Relaxed structures: Ag2HgGeSe4

Biaxial strain was applied to Ag2HgGeSe4 in the (001) plane. Positive strain is tensile. The atoms and the rest of the lattice relaxed, so that the only stress is the imposed one.

Ag2HgGeSe4 (Pmn21), relaxed in N12 (VASP):
{"group": "Pmn2_1", "cell": {"a": 8.279, "b": 7.33, "c": 6.951}, "sites": [["Ag", "4b", 0.2458, 0.8239, 0.0041], ["Ge", "2a", 0, 0.3291, 0.0204], ["Hg", "2a", 0, 0.6426, 0.5206], ["Se", "2a", 0, 0.3129, 0.6776], ["Se", "2a", 0, 0.634, 0.1324], ["Se", "4b", 0.2322, 0.1661, 0.1299]]}

Ag2HgGeSe4 (Pmn21), -1% biaxial strain in the (001) plane, relaxed in r2SCAN (VASP):
{"group": "Pmn2_1", "cell": {"a": 8.16, "b": 7.299, "c": 7.054}, "sites": [["Ag", "4b", 0.2425, 0.8188, 0.9948], ["Ge", "2a", 0, 0.328, 0.0211], ["Hg", "2a", 0, 0.6378, 0.5271], ["Se", "2a", 0, 0.3091, 0.6835], ["Se", "2a", 0, 0.6297, 0.1412], ["Se", "4b", 0.2338, 0.1617, 0.1284]]}

Ag2HgGeSe4 (Pmn21), -1% biaxial strain in the (001) plane, relaxed in PBEsol (VASP):
{"group": "Pmn2_1", "cell": {"a": 8.146, "b": 7.188, "c": 6.976}, "sites": [["Ag", "4b", 0.2438, 0.8195, 0.9965], ["Ge", "2a", 0, 0.3292, 0.0208], ["Hg", "2a", 0, 0.6395, 0.5257], ["Se", "2a", 0, 0.3055, 0.6778], ["Se", "2a", 0, 0.638, 0.1398], ["Se", "4b", 0.2353, 0.1606, 0.1309]]}

Ag2HgGeSe4 (Pmn21), -1% biaxial strain in the (001) plane, relaxed in N12 (VASP):
{"group": "Pmn2_1", "cell": {"a": 8.196, "b": 7.257, "c": 7.008}, "sites": [["Ag", "4b", 0.2456, 0.8224, 0.9998], ["Ge", "2a", 0, 0.3292, 0.0206], ["Hg", "2a", 0, 0.6407, 0.5208], ["Se", "2a", 0, 0.3108, 0.681], ["Se", "2a", 0, 0.6348, 0.1356], ["Se", "4b", 0.233, 0.1647, 0.1307]]}

Ag2HgGeSe4 (Pmn21), +1% biaxial strain in the (001) plane, relaxed in r2SCAN (VASP):
{"group": "Pmn2_1", "cell": {"a": 8.325, "b": 7.446, "c": 6.934}, "sites": [["Ag", "4b", 0.2428, 0.8228, 0.0044], ["Ge", "2a", 0, 0.3278, 0.0195], ["Hg", "2a", 0, 0.643, 0.5269], ["Se", "2a", 0, 0.314, 0.6755], ["Se", "2a", 0, 0.6281, 0.1344], ["Se", "4b", 0.2319, 0.1647, 0.1269]]}

Ag2HgGeSe4 (Pmn21), +1% biaxial strain in the (001) plane, relaxed in PBEsol (VASP):
{"group": "Pmn2_1", "cell": {"a": 8.31, "b": 7.334, "c": 6.856}, "sites": [["Ag", "4b", 0.2443, 0.8227, 0.0056], ["Ge", "2a", 0, 0.3289, 0.0196], ["Hg", "2a", 0, 0.6453, 0.5261], ["Se", "2a", 0, 0.3113, 0.6702], ["Se", "2a", 0, 0.6366, 0.133], ["Se", "4b", 0.2334, 0.163, 0.1295]]}

Ag2HgGeSe4 (Pmn21), +1% biaxial strain in the (001) plane, relaxed in N12 (VASP):
{"group": "Pmn2_1", "cell": {"a": 8.362, "b": 7.403, "c": 6.897}, "sites": [["Ag", "4b", 0.2458, 0.8248, 0.0077], ["Ge", "2a", 0, 0.3289, 0.0203], ["Hg", "2a", 0, 0.6436, 0.5212], ["Se", "2a", 0, 0.3143, 0.6746], ["Se", "2a", 0, 0.633, 0.1298], ["Se", "4b", 0.2314, 0.1672, 0.1289]]}

Ag2HgGeSe4 (Pmn21), +2% biaxial strain in the (001) plane, relaxed in r2SCAN (VASP):
{"group": "Pmn2_1", "cell": {"a": 8.407, "b": 7.52, "c": 6.878}, "sites": [["Ag", "4b", 0.243, 0.8241, 0.0086], ["Ge", "2a", 0, 0.3276, 0.0193], ["Hg", "2a", 0, 0.6444, 0.5269], ["Se", "2a", 0, 0.3158, 0.6722], ["Se", "2a", 0, 0.6274, 0.1312], ["Se", "4b", 0.2311, 0.1661, 0.1261]]}

Ag2HgGeSe4 (Pmn21), +2% biaxial strain in the (001) plane, relaxed in PBEsol (VASP):
{"group": "Pmn2_1", "cell": {"a": 8.393, "b": 7.406, "c": 6.799}, "sites": [["Ag", "4b", 0.2446, 0.8239, 0.0098], ["Ge", "2a", 0, 0.3287, 0.0195], ["Hg", "2a", 0, 0.6469, 0.5261], ["Se", "2a", 0, 0.3133, 0.6669], ["Se", "2a", 0, 0.6359, 0.1297], ["Se", "4b", 0.2327, 0.1641, 0.1286]]}

Ag2HgGeSe4 (Pmn21), +2% biaxial strain in the (001) plane, relaxed in N12 (VASP):
{"group": "Pmn2_1", "cell": {"a": 8.444, "b": 7.477, "c": 6.845}, "sites": [["Ag", "4b", 0.2456, 0.825, 0.011], ["Ge", "2a", 0, 0.3281, 0.0202], ["Hg", "2a", 0, 0.6442, 0.5218], ["Se", "2a", 0, 0.3153, 0.6718], ["Se", "2a", 0, 0.6315, 0.1274], ["Se", "4b", 0.2307, 0.168, 0.1279]]}

Ag2HgGeSe4 (Pmn21), +2% biaxial strain in the (001) plane, other dimensions held, relaxed in r2SCAN (VASP):
{"group": "Pmn2_1", "cell": {"a": 8.407, "b": 7.52, "c": 6.993}, "sites": [["Ag", "4b", 0.2442, 0.8245, 0.006], ["Ge", "2a", 0, 0.3284, 0.0196], ["Hg", "2a", 0, 0.642, 0.524], ["Se", "2a", 0, 0.3153, 0.6765], ["Se", "2a", 0, 0.6284, 0.1323], ["Se", "4b", 0.2312, 0.1673, 0.1273]]}

Ag2HgGeSe4 (Pmn21), +2% biaxial strain in the (001) plane, other dimensions held, relaxed in PBEsol (VASP):
{"group": "Pmn2_1", "cell": {"a": 8.393, "b": 7.406, "c": 6.915}, "sites": [["Ag", "4b", 0.2455, 0.8244, 0.0074], ["Ge", "2a", 0, 0.3294, 0.0194], ["Hg", "2a", 0, 0.645, 0.5231], ["Se", "2a", 0, 0.3129, 0.6707], ["Se", "2a", 0, 0.6367, 0.1308], ["Se", "4b", 0.2328, 0.1651, 0.1301]]}

Ag2HgGeSe4 (Pmn21), +2% biaxial strain in the (001) plane, other dimensions held, relaxed in N12 (VASP):
{"group": "Pmn2_1", "cell": {"a": 8.444, "b": 7.477, "c": 6.951}, "sites": [["Ag", "4b", 0.2465, 0.825, 0.0085], ["Ge", "2a", 0, 0.3285, 0.0206], ["Hg", "2a", 0, 0.6423, 0.5195], ["Se", "2a", 0, 0.3151, 0.6756], ["Se", "2a", 0, 0.6319, 0.1287], ["Se", "4b", 0.2307, 0.1686, 0.1288]]}
